Relaxed structures: HfO2

Biaxial strain was applied to HfO2 in the (100) plane. Positive strain is tensile. The atoms and the rest of the lattice relaxed, so that the only stress is the imposed one.

HfO2 (P42/nmc), relaxed in rev-vdW-DF2 (VASP):
{"group": "P4_2/nmc", "origin": 2, "cell": {"a": 3.571, "c": 5.171}, "sites": [["Hf", "2a", 0.25, 0.75, 0.25], ["O", "4d", 0.25, 0.25, 0.4502]]}

HfO2 (P42/nmc), relaxed in SCAN+rVV10 (VASP):
{"group": "P4_2/nmc", "origin": 2, "cell": {"a": 3.543, "c": 5.17}, "sites": [["Hf", "2a", 0.25, 0.75, 0.25], ["O", "4d", 0.25, 0.25, 0.4442]]}

HfO2 (P42/nmc), relaxed in revTPSS (VASP):
{"group": "P4_2/nmc", "origin": 2, "cell": {"a": 3.572, "c": 5.165}, "sites": [["Hf", "2a", 0.25, 0.75, 0.25], ["O", "4d", 0.25, 0.25, 0.4515]]}

HfO2 (P42/nmc), -2.4% biaxial strain in the (100) plane, relaxed in r2SCAN (our DFT code):
{"group": "Pmmn", "origin": 2, "cell": {"a": 3.491, "b": 3.647, "c": 5.078}, "sites": [["Hf", "2a", 0.25, 0.25, 0.7473], ["O", "2b", 0.25, 0.75, 0.0429], ["O", "2b", 0.25, 0.75, 0.5479]]}

HfO2 (P42/nmc), -2.4% biaxial strain in the (100) plane, relaxed in PBEsol (our DFT code):
{"group": "Pmmn", "origin": 2, "cell": {"a": 3.481, "b": 3.638, "c": 5.042}, "sites": [["Hf", "2a", 0.25, 0.25, 0.7476], ["O", "2b", 0.25, 0.75, 0.0383], ["O", "2b", 0.25, 0.75, 0.5443]]}

HfO2 (P42/nmc), -2.4% biaxial strain in the (100) plane, relaxed in rev-vdW-DF2 (VASP):
{"group": "Pmmn", "origin": 2, "cell": {"a": 3.486, "b": 3.641, "c": 5.047}, "sites": [["Hf", "2a", 0.25, 0.25, 0.7476], ["O", "2b", 0.25, 0.75, 0.0382], ["O", "2b", 0.25, 0.75, 0.5439]]}

HfO2 (P42/nmc), -2.4% biaxial strain in the (100) plane, relaxed in SCAN+rVV10 (VASP):
{"group": "Pmmn", "origin": 2, "cell": {"a": 3.458, "b": 3.616, "c": 5.046}, "sites": [["Hf", "2a", 0.25, 0.25, 0.747], ["O", "2b", 0.25, 0.75, 0.0458], ["O", "2b", 0.25, 0.75, 0.5509]]}

HfO2 (P42/nmc), -2.4% biaxial strain in the (100) plane, relaxed in revTPSS (VASP):
{"group": "Pmmn", "origin": 2, "cell": {"a": 3.486, "b": 3.643, "c": 5.041}, "sites": [["Hf", "2a", 0.25, 0.25, 0.7477], ["O", "2b", 0.25, 0.75, 0.0369], ["O", "2b", 0.25, 0.75, 0.543]]}

HfO2 (P42/nmc), -2.4% biaxial strain in the (100) plane, relaxed in HISS (our DFT code):
{"group": "Pmmn", "origin": 2, "cell": {"a": 3.482, "b": 3.636, "c": 5.029}, "sites": [["Hf", "2a", 0.25, 0.25, 0.7479], ["O", "2b", 0.25, 0.75, 0.0353], ["O", "2b", 0.25, 0.75, 0.5405]]}

HfO2 (P42/nmc), -2.4% biaxial strain in the (100) plane, relaxed in HSE06 (VASP):
{"group": "Pmmn", "origin": 2, "cell": {"a": 3.471, "b": 3.623, "c": 5.028}, "sites": [["Hf", "2a", 0.25, 0.25, 0.7476], ["O", "2b", 0.25, 0.75, 0.0388], ["O", "2b", 0.25, 0.75, 0.5438]]}

HfO2 (P42/nmc), -1.2% biaxial strain in the (100) plane, relaxed in r2SCAN (our DFT code):
{"group": "Pmmn", "origin": 2, "cell": {"a": 3.534, "b": 3.612, "c": 5.14}, "sites": [["Hf", "2a", 0.25, 0.25, 0.7484], ["O", "2b", 0.25, 0.75, 0.0487], ["O", "2b", 0.25, 0.75, 0.5508]]}

HfO2 (P42/nmc), -1.2% biaxial strain in the (100) plane, relaxed in PBEsol (our DFT code):
{"group": "Pmmn", "origin": 2, "cell": {"a": 3.524, "b": 3.602, "c": 5.104}, "sites": [["Hf", "2a", 0.25, 0.25, 0.7486], ["O", "2b", 0.25, 0.75, 0.0444], ["O", "2b", 0.25, 0.75, 0.5471]]}

HfO2 (P42/nmc), -1.2% biaxial strain in the (100) plane, relaxed in rev-vdW-DF2 (VASP):
{"group": "Pmmn", "origin": 2, "cell": {"a": 3.528, "b": 3.606, "c": 5.109}, "sites": [["Hf", "2a", 0.25, 0.25, 0.7486], ["O", "2b", 0.25, 0.75, 0.0444], ["O", "2b", 0.25, 0.75, 0.5469]]}

HfO2 (P42/nmc), -1.2% biaxial strain in the (100) plane, relaxed in SCAN+rVV10 (VASP):
{"group": "Pmmn", "origin": 2, "cell": {"a": 3.5, "b": 3.579, "c": 5.108}, "sites": [["Hf", "2a", 0.25, 0.25, 0.7483], ["O", "2b", 0.25, 0.75, 0.0511], ["O", "2b", 0.25, 0.75, 0.5532]]}

HfO2 (P42/nmc), -1.2% biaxial strain in the (100) plane, relaxed in revTPSS (VASP):
{"group": "Pmmn", "origin": 2, "cell": {"a": 3.529, "b": 3.607, "c": 5.103}, "sites": [["Hf", "2a", 0.25, 0.25, 0.7487], ["O", "2b", 0.25, 0.75, 0.0431], ["O", "2b", 0.25, 0.75, 0.5458]]}

HfO2 (P42/nmc), -1.2% biaxial strain in the (100) plane, relaxed in HISS (our DFT code):
{"group": "Pmmn", "origin": 2, "cell": {"a": 3.525, "b": 3.601, "c": 5.091}, "sites": [["Hf", "2a", 0.25, 0.25, 0.7487], ["O", "2b", 0.25, 0.75, 0.042], ["O", "2b", 0.25, 0.75, 0.5442]]}

HfO2 (P42/nmc), -1.2% biaxial strain in the (100) plane, relaxed in HSE06 (VASP):
{"group": "Pmmn", "origin": 2, "cell": {"a": 3.513, "b": 3.589, "c": 5.089}, "sites": [["Hf", "2a", 0.25, 0.25, 0.7486], ["O", "2b", 0.25, 0.75, 0.0451], ["O", "2b", 0.25, 0.75, 0.5473]]}

HfO2 (P42/nmc), +1.2% biaxial strain in the (100) plane, relaxed in r2SCAN (our DFT code):
{"group": "Pmmn", "origin": 2, "cell": {"a": 3.543, "b": 3.62, "c": 5.265}, "sites": [["Hf", "2a", 0.25, 0.25, 0.748], ["O", "2b", 0.25, 0.75, 0.0572], ["O", "2b", 0.25, 0.75, 0.5584]]}

HfO2 (P42/nmc), +1.2% biaxial strain in the (100) plane, relaxed in PBEsol (our DFT code):
{"group": "Pmmn", "origin": 2, "cell": {"a": 3.533, "b": 3.61, "c": 5.228}, "sites": [["Hf", "2a", 0.25, 0.25, 0.7482], ["O", "2b", 0.25, 0.75, 0.0531], ["O", "2b", 0.25, 0.75, 0.5548]]}

HfO2 (P42/nmc), +1.2% biaxial strain in the (100) plane, relaxed in rev-vdW-DF2 (VASP):
{"group": "Pmmn", "origin": 2, "cell": {"a": 3.538, "b": 3.614, "c": 5.233}, "sites": [["Hf", "2a", 0.25, 0.25, 0.7482], ["O", "2b", 0.25, 0.75, 0.0531], ["O", "2b", 0.25, 0.75, 0.5548]]}

HfO2 (P42/nmc), +1.2% biaxial strain in the (100) plane, relaxed in SCAN+rVV10 (VASP):
{"group": "Pmmn", "origin": 2, "cell": {"a": 3.508, "b": 3.585, "c": 5.232}, "sites": [["Hf", "2a", 0.25, 0.25, 0.7479], ["O", "2b", 0.25, 0.75, 0.0587], ["O", "2b", 0.25, 0.75, 0.5601]]}

HfO2 (P42/nmc), +1.2% biaxial strain in the (100) plane, relaxed in revTPSS (VASP):
{"group": "Pmmn", "origin": 2, "cell": {"a": 3.538, "b": 3.615, "c": 5.226}, "sites": [["Hf", "2a", 0.25, 0.25, 0.7483], ["O", "2b", 0.25, 0.75, 0.0516], ["O", "2b", 0.25, 0.75, 0.5534]]}

HfO2 (P42/nmc), +1.2% biaxial strain in the (100) plane, relaxed in HISS (our DFT code):
{"group": "Pmmn", "origin": 2, "cell": {"a": 3.536, "b": 3.611, "c": 5.215}, "sites": [["Hf", "2a", 0.25, 0.25, 0.7483], ["O", "2b", 0.25, 0.75, 0.0518], ["O", "2b", 0.25, 0.75, 0.5532]]}

HfO2 (P42/nmc), +1.2% biaxial strain in the (100) plane, relaxed in HSE06 (VASP):
{"group": "Pmmn", "origin": 2, "cell": {"a": 3.524, "b": 3.599, "c": 5.213}, "sites": [["Hf", "2a", 0.25, 0.25, 0.7481], ["O", "2b", 0.25, 0.75, 0.0545], ["O", "2b", 0.25, 0.75, 0.5557]]}

HfO2 (P42/nmc), +2.4% biaxial strain in the (100) plane, relaxed in r2SCAN (our DFT code):
{"group": "Pmmn", "origin": 2, "cell": {"a": 3.51, "b": 3.663, "c": 5.327}, "sites": [["Hf", "2a", 0.25, 0.25, 0.7454], ["O", "2b", 0.25, 0.75, 0.0611], ["O", "2b", 0.25, 0.75, 0.5625]]}

HfO2 (P42/nmc), +2.4% biaxial strain in the (100) plane, relaxed in PBEsol (our DFT code):
{"group": "Pmmn", "origin": 2, "cell": {"a": 3.5, "b": 3.653, "c": 5.29}, "sites": [["Hf", "2a", 0.25, 0.25, 0.7459], ["O", "2b", 0.25, 0.75, 0.0568], ["O", "2b", 0.25, 0.75, 0.5592]]}

HfO2 (P42/nmc), +2.4% biaxial strain in the (100) plane, relaxed in rev-vdW-DF2 (VASP):
{"group": "Pmmn", "origin": 2, "cell": {"a": 3.506, "b": 3.657, "c": 5.295}, "sites": [["Hf", "2a", 0.25, 0.25, 0.7459], ["O", "2b", 0.25, 0.75, 0.0568], ["O", "2b", 0.25, 0.75, 0.5591]]}

HfO2 (P42/nmc), +2.4% biaxial strain in the (100) plane, relaxed in SCAN+rVV10 (VASP):
{"group": "Pmmn", "origin": 2, "cell": {"a": 3.476, "b": 3.628, "c": 5.294}, "sites": [["Hf", "2a", 0.25, 0.25, 0.7455], ["O", "2b", 0.25, 0.75, 0.0623], ["O", "2b", 0.25, 0.75, 0.564]]}

HfO2 (P42/nmc), +2.4% biaxial strain in the (100) plane, relaxed in revTPSS (VASP):
{"group": "Pmmn", "origin": 2, "cell": {"a": 3.505, "b": 3.657, "c": 5.288}, "sites": [["Hf", "2a", 0.25, 0.25, 0.7461], ["O", "2b", 0.25, 0.75, 0.0552], ["O", "2b", 0.25, 0.75, 0.5579]]}

HfO2 (P42/nmc), +2.4% biaxial strain in the (100) plane, relaxed in HISS (our DFT code):
{"group": "Pmmn", "origin": 2, "cell": {"a": 3.504, "b": 3.654, "c": 5.277}, "sites": [["Hf", "2a", 0.25, 0.25, 0.746], ["O", "2b", 0.25, 0.75, 0.0562], ["O", "2b", 0.25, 0.75, 0.5579]]}

HfO2 (P42/nmc), +2.4% biaxial strain in the (100) plane, relaxed in HSE06 (VASP):
{"group": "Pmmn", "origin": 2, "cell": {"a": 3.492, "b": 3.641, "c": 5.275}, "sites": [["Hf", "2a", 0.25, 0.25, 0.7456], ["O", "2b", 0.25, 0.75, 0.0589], ["O", "2b", 0.25, 0.75, 0.5602]]}

HfO2 (P42/nmc), +2.4% biaxial strain in the (100) plane, other dimensions held, relaxed in r2SCAN (our DFT code):
{"group": "Pmmn", "origin": 2, "cell": {"a": 3.577, "b": 3.663, "c": 5.327}, "sites": [["Hf", "2a", 0.25, 0.25, 0.7473], ["O", "2b", 0.25, 0.75, 0.0639], ["O", "2b", 0.25, 0.75, 0.5643]]}

HfO2 (P42/nmc), +2.4% biaxial strain in the (100) plane, other dimensions held, relaxed in PBEsol (our DFT code):
{"group": "Pmmn", "origin": 2, "cell": {"a": 3.567, "b": 3.653, "c": 5.29}, "sites": [["Hf", "2a", 0.25, 0.25, 0.7475], ["O", "2b", 0.25, 0.75, 0.0599], ["O", "2b", 0.25, 0.75, 0.5608]]}

HfO2 (P42/nmc), +2.4% biaxial strain in the (100) plane, other dimensions held, relaxed in rev-vdW-DF2 (VASP):
{"group": "Pmmn", "origin": 2, "cell": {"a": 3.571, "b": 3.657, "c": 5.295}, "sites": [["Hf", "2a", 0.25, 0.25, 0.7475], ["O", "2b", 0.25, 0.75, 0.0599], ["O", "2b", 0.25, 0.75, 0.5608]]}

HfO2 (P42/nmc), +2.4% biaxial strain in the (100) plane, other dimensions held, relaxed in SCAN+rVV10 (VASP):
{"group": "Pmmn", "origin": 2, "cell": {"a": 3.543, "b": 3.628, "c": 5.294}, "sites": [["Hf", "2a", 0.25, 0.25, 0.7473], ["O", "2b", 0.25, 0.75, 0.0653], ["O", "2b", 0.25, 0.75, 0.5658]]}

HfO2 (P42/nmc), +2.4% biaxial strain in the (100) plane, other dimensions held, relaxed in revTPSS (VASP):
{"group": "Pmmn", "origin": 2, "cell": {"a": 3.572, "b": 3.657, "c": 5.288}, "sites": [["Hf", "2a", 0.25, 0.25, 0.7477], ["O", "2b", 0.25, 0.75, 0.0584], ["O", "2b", 0.25, 0.75, 0.5594]]}

HfO2 (P42/nmc), +2.4% biaxial strain in the (100) plane, other dimensions held, relaxed in HISS (our DFT code):
{"group": "Pmmn", "origin": 2, "cell": {"a": 3.568, "b": 3.654, "c": 5.277}, "sites": [["Hf", "2a", 0.25, 0.25, 0.7476], ["O", "2b", 0.25, 0.75, 0.0591], ["O", "2b", 0.25, 0.75, 0.5596]]}

HfO2 (P42/nmc), +2.4% biaxial strain in the (100) plane, other dimensions held, relaxed in HSE06 (VASP):
{"group": "Pmmn", "origin": 2, "cell": {"a": 3.556, "b": 3.641, "c": 5.275}, "sites": [["Hf", "2a", 0.25, 0.25, 0.7473], ["O", "2b", 0.25, 0.75, 0.0618], ["O", "2b", 0.25, 0.75, 0.5621]]}
